Relaxed structures: WMoN2

Biaxial strain was applied to WMoN2 in the (001) plane. Positive strain is tensile. Indices refer to the conventional cell of the ordered crystal (Pmm2). On the hexagonal axes of the simpler crystal in which Mo and W aren't told apart, (001) is of the type {10-10}. The atoms and the rest of the lattice relaxed, so that the only stress is the imposed one.

WMoN2 (Pmm2), +1% biaxial strain in the (001) plane, relaxed in PBE:
{"group": "Pmm2", "cell": {"a": 2.898, "b": 2.906, "c": 4.944}, "sites": [["Mo", "1b", 0, 0.5, 0.9935], ["N", "1a", 0, 0, 0.3384], ["N", "1c", 0.5, 0, 0.829], ["W", "1d", 0.5, 0.5, 0.5057]]}

WMoN2 (Pmm2), +2% biaxial strain in the (001) plane, relaxed in PBE:
{"group": "Pmm2", "cell": {"a": 2.927, "b": 2.935, "c": 4.914}, "sites": [["Mo", "1b", 0, 0.5, 0.993], ["N", "1a", 0, 0, 0.3387], ["N", "1c", 0.5, 0, 0.8291], ["W", "1d", 0.5, 0.5, 0.5058]]}

WMoN2 (Pmm2), +3% biaxial strain in the (001) plane, relaxed in PBE:
{"group": "Pmm2", "cell": {"a": 2.955, "b": 2.964, "c": 4.885}, "sites": [["Mo", "1b", 0, 0.5, 0.9925], ["N", "1a", 0, 0, 0.3389], ["N", "1c", 0.5, 0, 0.8292], ["W", "1d", 0.5, 0.5, 0.506]]}

WMoN2 (Pmm2), +3% biaxial strain in the (001) plane, other dimensions held, relaxed in PBE:
{"group": "Pmm2", "cell": {"a": 2.955, "b": 2.964, "c": 4.976}, "sites": [["Mo", "1b", 0, 0.5, 0.9911], ["N", "1a", 0, 0, 0.3393], ["N", "1c", 0.5, 0, 0.8284], ["W", "1d", 0.5, 0.5, 0.508]]}
